Relaxed structures: Pd3Pt2NiGe3

In Pd3Pt2NiGe3, one Pt atom in 8 (4-fold site) was replaced by Si, Zn or Ir. All runs used one cell of 36 atoms, in which the atoms and the lattice relaxed.

Pd3Pt2NiGe3 (Pm), relaxed in r2SCAN:
{"group": "Pm", "cell": {"a": 6.47, "b": 3.587, "c": 6.536, "beta": 119.55}, "sites": [["Ge", "1a", 0.3338, 0, 0.6813], ["Ge", "1a", 0.6507, 0, 0.3179], ["Ge", "1b", 0.0056, 0.5, 0.9968], ["Ni", "1a", 0.2571, 0, 0.9994], ["Pd", "1a", 0.0033, 0, 0.2682], ["Pd", "1b", 0.0243, 0.5, 0.6201], ["Pd", "1b", 0.3928, 0.5, 0.3783], ["Pt", "1a", 0.7331, 0, 0.7286], ["Pt", "1b", 0.5994, 0.5, 0.0093]]}

Pd3Pt2NiGe3 (Pm), relaxed in PBEsol:
{"group": "Pm", "cell": {"a": 6.469, "b": 3.519, "c": 6.535, "beta": 119.46}, "sites": [["Ge", "1a", 0.3315, 0, 0.6783], ["Ge", "1a", 0.6529, 0, 0.3203], ["Ge", "1b", 0.0095, 0.5, 0.9987], ["Ni", "1a", 0.261, 0, 0], ["Pd", "1a", 0.0026, 0, 0.2679], ["Pd", "1b", 0.0183, 0.5, 0.6178], ["Pd", "1b", 0.3931, 0.5, 0.3806], ["Pt", "1a", 0.7328, 0, 0.7302], ["Pt", "1b", 0.5984, 0.5, 0.0062]]}

Pd3Pt2NiGe3 (Pm), relaxed in HISS:
{"group": "Pm", "cell": {"a": 6.46, "b": 3.523, "c": 6.512, "beta": 119.52}, "sites": [["Ge", "1a", 0.3329, 0, 0.6803], ["Ge", "1a", 0.651, 0, 0.3187], ["Ge", "1b", 0.0098, 0.5, 0.9976], ["Ni", "1a", 0.2597, 0, 0.9998], ["Pd", "1a", 0.0024, 0, 0.2663], ["Pd", "1b", 0.0185, 0.5, 0.616], ["Pd", "1b", 0.3936, 0.5, 0.3826], ["Pt", "1a", 0.7339, 0, 0.7312], ["Pt", "1b", 0.5982, 0.5, 0.0075]]}

Pd3Pt2NiGe3 (Pm), relaxed in HSE06:
{"group": "Pm", "cell": {"a": 6.489, "b": 3.532, "c": 6.545, "beta": 119.51}, "sites": [["Ge", "1a", 0.3324, 0, 0.6796], ["Ge", "1a", 0.6517, 0, 0.3193], ["Ge", "1b", 0.0093, 0.5, 0.998], ["Ni", "1a", 0.2605, 0, 0.9999], ["Pd", "1a", 0.0026, 0, 0.2672], ["Pd", "1b", 0.0184, 0.5, 0.6168], ["Pd", "1b", 0.3932, 0.5, 0.3817], ["Pt", "1a", 0.7333, 0, 0.7306], ["Pt", "1b", 0.5986, 0.5, 0.0071]]}

Si substituting for Pt (4-fold site) in Pd3Pt2NiGe3 (Pm), 1 in 8, relaxed in r2SCAN (doubtful: the result may have an error that comes from the set-up or the analysis):
36
Lattice="0 7.2403 0 6.4682 -3.6201 -0.2207 0.3789 0 -11.3776" pbc="T T T"
Pd 2.943 1.737 -11.204
Pd 2.943 5.503 -11.204
Si 4.97 0 -11.094
Ni 0.841 3.62 -10.049
Ni 0.943 0 -9.927
Ge 3.3 3.62 -9.59
Pd 5.345 -1.771 -9.397
Ge 3.149 0 -9.357
Pd 5.345 1.771 -9.397
Pt 2.012 1.864 -8.025
Pt 2.012 5.376 -8.025
Ge 6.656 0 -7.906
Ge 6.66 3.62 -7.901
Pd 4.283 3.62 -7.357
Pd 4.304 0 -7.272
Pd 5.952 -1.806 -5.789
Pt 1.733 0 -5.755
Pd 5.952 1.806 -5.789
Ge 3.449 -1.817 -5.745
Ge 3.449 1.817 -5.745
Pt 1.701 3.62 -5.702
Ni 4.29 3.62 -4.45
Ni 4.294 0 -4.352
Ge 0.194 0 -3.863
Ge 0.161 3.62 -3.768
Pd 2.309 1.784 -3.474
Pd 2.309 5.457 -3.474
Pt 5.49 -1.873 -2.611
Pt 5.49 1.873 -2.611
Ge 3.506 3.62 -2.256
Ge 3.701 0 -2.021
Pd 1.212 0 -1.581
Pd 1.139 3.62 -1.497
Pt 4.672 3.62 -0.182
Ge 0.037 1.757 -0.089
Ge 0.037 5.484 -0.089

Si substituting for Pt (4-fold site) in Pd3Pt2NiGe3 (Pm), 1 in 8, relaxed in PBEsol (doubtful: the result may have an error that comes from the set-up or the analysis):
36
Lattice="0 7.0595 0 6.4972 -3.5298 -0.2113 0.3634 0 -11.3982" pbc="T T T"
Pd 2.959 1.681 -11.259
Pd 2.959 5.378 -11.259
Si 4.978 0 -11.142
Ni 0.869 3.53 -10.028
Ni 0.94 0 -9.916
Ge 3.314 3.53 -9.605
Pd 5.346 -1.721 -9.412
Ge 3.157 0 -9.375
Pd 5.346 1.721 -9.412
Pt 2.015 1.83 -8.033
Pt 2.015 5.229 -8.033
Ge 6.652 0 -7.894
Ge 6.664 3.53 -7.898
Pd 4.291 3.53 -7.368
Pd 4.301 0 -7.29
Pd 5.969 -1.764 -5.808
Pt 1.729 0 -5.777
Pd 5.969 1.764 -5.808
Ge 3.472 -1.775 -5.74
Ge 3.472 1.775 -5.74
Pt 1.694 3.53 -5.712
Ni 4.312 3.53 -4.418
Ni 4.323 0 -4.34
Ge 0.192 0 -3.873
Ge 0.16 3.53 -3.774
Pd 2.283 1.74 -3.503
Pd 2.283 5.319 -3.503
Pt 5.498 -1.831 -2.574
Pt 5.498 1.831 -2.574
Ge 3.493 3.53 -2.229
Ge 3.674 0 -2.042
Pd 1.203 0 -1.596
Pd 1.131 3.53 -1.5
Pt 4.706 3.53 -0.177
Ge 0.062 1.714 -0.075
Ge 0.062 5.345 -0.075

Si substituting for Pt (4-fold site) in Pd3Pt2NiGe3 (Pm), 1 in 8, relaxed in HSE06 (doubtful: the result may have an error that comes from the set-up or the analysis):
36
Lattice="0 7.0252 0 6.5419 -3.5126 -0.2009 0.3452 0 -11.4678" pbc="T T T"
Pd 2.954 1.677 -11.311
Pd 2.954 5.348 -11.311
Si 4.98 0 -11.195
Ni 0.864 3.513 -10.096
Ni 0.938 0 -9.983
Ge 3.323 3.513 -9.653
Pd 5.358 -1.706 -9.467
Pd 5.358 1.706 -9.467
Ge 3.149 0 -9.418
Pt 2.007 1.825 -8.077
Pt 2.007 5.2 -8.077
Ge 6.686 0 -7.919
Ge 6.703 3.513 -7.934
Pd 4.31 3.513 -7.412
Pd 4.31 0 -7.336
Ge 3.483 -1.766 -5.763
Pd 5.995 -1.757 -5.838
Pt 1.731 0 -5.809
Ge 3.483 1.766 -5.763
Pd 5.995 1.757 -5.838
Pt 1.695 3.513 -5.738
Ni 4.353 0 -4.353
Ni 4.335 3.513 -4.44
Ge 0.189 0 -3.903
Ge 0.147 3.513 -3.795
Pd 2.305 1.732 -3.515
Pd 2.305 5.294 -3.515
Pt 5.533 -1.83 -2.576
Pt 5.533 1.83 -2.576
Ge 3.52 3.513 -2.241
Ge 3.706 0 -2.042
Pd 1.209 0 -1.608
Pd 1.136 3.513 -1.518
Pt 4.744 3.513 -0.189
Ge 0.064 1.706 -0.079
Ge 0.064 5.319 -0.079

Zn substituting for Pt (4-fold site) in Pd3Pt2NiGe3 (Pm), 1 in 8, relaxed in r2SCAN:
36
Lattice="0 6.9669 0 6.6347 -3.4834 -0.0517 0.0894 0 -11.397" pbc="T T T"
Zn 4.94 0 -11.412
Pd 2.764 1.584 -11.365
Pt 4.945 3.483 -11.413
Pd 2.764 5.383 -11.365
Ge 0.219 1.707 -11.334
Ge 0.219 5.26 -11.334
Ni 0.98 3.483 -9.946
Ni 0.906 0 -9.845
Ge 3.305 3.483 -9.56
Ge 3.221 0 -9.399
Pd 5.41 -1.618 -9.3
Pd 5.41 1.618 -9.3
Pt 2.027 1.775 -7.998
Pt 2.027 5.192 -7.998
Ge 0.088 0 -7.658
Ge 0.082 3.483 -7.699
Pd 4.304 3.483 -7.323
Pd 4.293 0 -7.209
Pt 1.574 0 -5.686
Ge 3.374 1.769 -5.672
Pt 1.527 3.483 -5.701
Ge 3.374 5.197 -5.672
Pd 5.9 -1.762 -5.646
Pd 5.9 1.762 -5.646
Ni 4.235 0 -4.264
Ni 4.231 3.483 -4.213
Ge 6.55 3.483 -3.865
Ge 6.578 0 -3.823
Pd 2.115 1.78 -3.471
Pd 2.115 5.187 -3.471
Pt 5.315 -1.639 -2.217
Pt 5.315 1.639 -2.217
Ge 3.322 0 -2.103
Ge 3.438 3.483 -2.012
Pd 0.893 0 -1.597
Pd 1.008 3.483 -1.483

Zn substituting for Pt (4-fold site) in Pd3Pt2NiGe3 (Pm), 1 in 8, relaxed in PBEsol:
36
Lattice="0 6.7425 0 6.6794 -3.3713 -0.0366 0.0634 0 -11.4781" pbc="T T T"
Zn 4.894 0 -11.488
Pt 4.933 3.371 -11.494
Pd 2.724 1.54 -11.447
Ge 0.193 1.659 -11.408
Ge 0.193 5.083 -11.408
Pd 2.724 5.202 -11.447
Ni 0.998 3.371 -9.984
Ni 0.906 0 -9.88
Ge 3.322 3.371 -9.625
Ge 3.234 0 -9.464
Pd 5.444 -1.566 -9.372
Pd 5.444 1.566 -9.372
Pt 2.035 1.726 -8.03
Pt 2.035 5.017 -8.03
Ge 0.065 0 -7.704
Ge 0.046 3.371 -7.746
Pd 4.328 3.371 -7.401
Pd 4.304 0 -7.271
Pd 5.913 -1.716 -5.692
Pt 1.57 0 -5.736
Ge 3.403 1.73 -5.695
Pd 5.913 1.716 -5.692
Pt 1.496 3.371 -5.746
Ge 3.403 5.013 -5.695
Ni 4.269 0 -4.256
Ni 4.288 3.371 -4.169
Ge 6.61 3.371 -3.878
Ge 6.621 0 -3.841
Pd 2.113 1.727 -3.522
Pd 2.113 5.016 -3.522
Pt 5.351 -1.567 -2.202
Pt 5.351 1.567 -2.202
Ge 3.307 0 -2.107
Ge 3.436 3.371 -2.001
Pd 0.885 0 -1.625
Pd 1.019 3.371 -1.512

Zn substituting for Pt (4-fold site) in Pd3Pt2NiGe3 (Pm), 1 in 8, relaxed in HSE06:
36
Lattice="0 6.8766 0 6.6464 -3.4383 -0.0412 0.0713 0 -11.4223" pbc="T T T"
Zn 4.924 0 -11.435
Pd 2.75 1.575 -11.395
Pt 4.946 3.438 -11.438
Pd 2.75 5.302 -11.395
Ge 0.213 1.679 -11.348
Ge 0.213 5.197 -11.348
Ni 0.979 3.438 -9.958
Ni 0.904 0 -9.854
Ge 3.31 3.438 -9.576
Ge 3.214 0 -9.415
Pd 5.414 -1.609 -9.303
Pd 5.414 1.609 -9.303
Pt 2.016 1.754 -8.013
Pt 2.016 5.122 -8.013
Ge 0.072 0 -7.667
Ge 0.061 3.438 -7.708
Pd 4.292 3.438 -7.33
Pd 4.278 0 -7.224
Pd 5.907 -1.742 -5.666
Pt 1.575 0 -5.702
Ge 3.38 1.75 -5.67
Pd 5.907 1.742 -5.666
Pt 1.526 3.438 -5.716
Ge 3.38 5.127 -5.67
Ni 4.238 0 -4.262
Ni 4.239 3.438 -4.194
Ge 6.561 3.438 -3.864
Ge 6.583 0 -3.828
Pd 2.096 1.759 -3.481
Pd 2.096 5.118 -3.481
Pt 5.313 -1.619 -2.225
Pt 5.313 1.619 -2.225
Ge 3.308 0 -2.118
Ge 3.426 3.438 -1.998
Pd 0.885 0 -1.599
Pd 0.987 3.438 -1.482

Ir substituting for Pt (4-fold site) in Pd3Pt2NiGe3 (Pm), 1 in 8, relaxed in r2SCAN:
36
Lattice="0 7.2278 0 6.4981 -3.6139 -0.0441 0.0761 0 -11.2303" pbc="T T T"
Ir 4.863 0 -11.252
Ge 6.547 -1.791 -11.228
Pd 2.563 1.831 -11.156
Ge 6.547 1.791 -11.228
Pt 4.817 3.614 -11.232
Pd 2.563 5.397 -11.156
Ni 0.909 0 -9.812
Ni 0.889 3.614 -9.782
Ge 3.26 0 -9.432
Ge 3.206 3.614 -9.369
Pd 5.398 -1.818 -8.985
Pd 5.398 1.818 -8.985
Pt 2.038 1.791 -7.944
Pt 2.038 5.437 -7.944
Ge 0.111 0 -7.583
Ge 0.11 3.614 -7.568
Pd 4.177 0 -7.134
Pd 4.181 3.614 -7.115
Ge 3.291 -1.801 -5.591
Pd 5.797 -1.798 -5.565
Pt 1.532 0 -5.601
Ge 3.291 1.801 -5.591
Pd 5.797 1.798 -5.565
Pt 1.547 3.614 -5.594
Ni 4.099 0 -4.194
Ni 4.11 3.614 -4.209
Ge 6.417 0 -3.79
Ge 6.431 3.614 -3.78
Pd 2.131 1.786 -3.348
Pd 2.131 5.442 -3.348
Pt 5.231 -1.819 -2.351
Pt 5.231 1.819 -2.351
Ge 3.308 3.614 -1.984
Ge 3.332 0 -1.934
Pd 0.888 0 -1.469
Pd 0.884 3.614 -1.506

Ir substituting for Pt (4-fold site) in Pd3Pt2NiGe3 (Pm), 1 in 8, relaxed in PBEsol:
36
Lattice="0 7.0939 0 6.5059 -3.5469 -0.0421 0.0727 0 -11.2148" pbc="T T T"
Ge 6.574 -1.76 -11.198
Ir 4.866 0 -11.243
Pd 2.575 1.8 -11.154
Ge 6.574 1.76 -11.198
Pt 4.823 3.547 -11.227
Pd 2.575 5.294 -11.154
Ni 0.92 0 -9.781
Ni 0.897 3.547 -9.751
Ge 3.269 0 -9.416
Ge 3.22 3.547 -9.356
Pd 5.372 -1.787 -8.99
Pd 5.372 1.787 -8.99
Pt 2.024 1.758 -7.92
Pt 2.024 5.336 -7.92
Ge 0.089 0 -7.567
Ge 0.089 3.547 -7.553
Pd 4.176 0 -7.125
Pd 4.18 3.547 -7.104
Ge 3.315 -1.766 -5.569
Pd 5.815 -1.764 -5.57
Pt 1.54 0 -5.605
Ge 3.315 1.766 -5.569
Pd 5.815 1.764 -5.57
Pt 1.557 3.547 -5.598
Ni 4.118 0 -4.166
Ni 4.127 3.547 -4.185
Ge 6.44 0 -3.785
Ge 6.452 3.547 -3.776
Pd 2.097 1.753 -3.364
Pd 2.097 5.341 -3.364
Pt 5.227 -1.788 -2.333
Pt 5.227 1.788 -2.333
Ge 3.291 3.547 -1.978
Ge 3.319 0 -1.928
Pd 0.889 0 -1.467
Pd 0.878 3.547 -1.503

Ir substituting for Pt (4-fold site) in Pd3Pt2NiGe3 (Pm), 1 in 8, relaxed in HISS:
36
Lattice="0 7.1038 0 6.476 -3.5519 -0.0372 0.064 0 -11.202" pbc="T T T"
Ge 6.523 -1.754 -11.176
Ir 4.835 0 -11.223
Ge 6.523 1.754 -11.176
Pt 4.798 3.552 -11.208
Pd 2.559 1.807 -11.147
Pd 2.559 5.297 -11.147
Ni 0.904 0 -9.777
Ni 0.885 3.552 -9.743
Ge 3.239 0 -9.408
Ge 3.187 3.552 -9.343
Pd 5.337 -1.791 -8.967
Pd 5.337 1.791 -8.967
Pt 2.012 1.759 -7.911
Pt 2.012 5.344 -7.911
Ge 0.097 0 -7.564
Ge 0.096 3.552 -7.552
Pd 4.15 0 -7.107
Pd 4.153 3.552 -7.087
Ge 3.293 -1.768 -5.553
Pd 5.791 -1.766 -5.568
Pt 1.533 0 -5.594
Ge 3.293 1.768 -5.553
Pd 5.791 1.766 -5.568
Pt 1.548 3.552 -5.59
Ni 4.094 0 -4.164
Ni 4.104 3.552 -4.183
Ge 6.397 0 -3.776
Ge 6.41 3.552 -3.765
Pd 2.082 1.755 -3.351
Pd 2.082 5.349 -3.351
Pt 5.205 -1.791 -2.331
Pt 5.205 1.791 -2.331
Ge 3.288 3.552 -1.978
Ge 3.317 0 -1.922
Pd 0.88 0 -1.456
Pd 0.871 3.552 -1.5

Ir substituting for Pt (4-fold site) in Pd3Pt2NiGe3 (Pm), 1 in 8, relaxed in HSE06:
36
Lattice="0 7.1199 0 6.508 -3.5599 -0.0386 0.0665 0 -11.2593" pbc="T T T"
Ir 4.858 0 -11.281
Pt 4.819 3.56 -11.267
Ge 6.559 -1.761 -11.239
Pd 2.568 1.81 -11.2
Ge 6.559 1.761 -11.239
Pd 2.568 5.309 -11.2
Ni 0.913 0 -9.823
Ni 0.892 3.56 -9.79
Ge 3.261 0 -9.455
Ge 3.209 3.56 -9.39
Pd 5.368 -1.796 -9.019
Pd 5.368 1.796 -9.019
Pt 2.024 1.763 -7.949
Pt 2.024 5.357 -7.949
Ge 0.096 0 -7.602
Ge 0.095 3.56 -7.588
Pd 4.175 0 -7.15
Pd 4.178 3.56 -7.128
Ge 3.309 -1.772 -5.587
Pd 5.816 -1.77 -5.593
Pt 1.537 0 -5.624
Ge 3.309 1.772 -5.587
Pd 5.816 1.77 -5.593
Pt 1.553 3.56 -5.619
Ni 4.117 0 -4.182
Ni 4.126 3.56 -4.202
Ge 6.433 0 -3.796
Ge 6.447 3.56 -3.784
Pd 2.097 1.759 -3.373
Pd 2.097 5.361 -3.373
Pt 5.231 -1.796 -2.341
Pt 5.231 1.796 -2.341
Ge 3.301 3.56 -1.987
Ge 3.33 0 -1.932
Pd 0.888 0 -1.469
Pd 0.878 3.56 -1.511
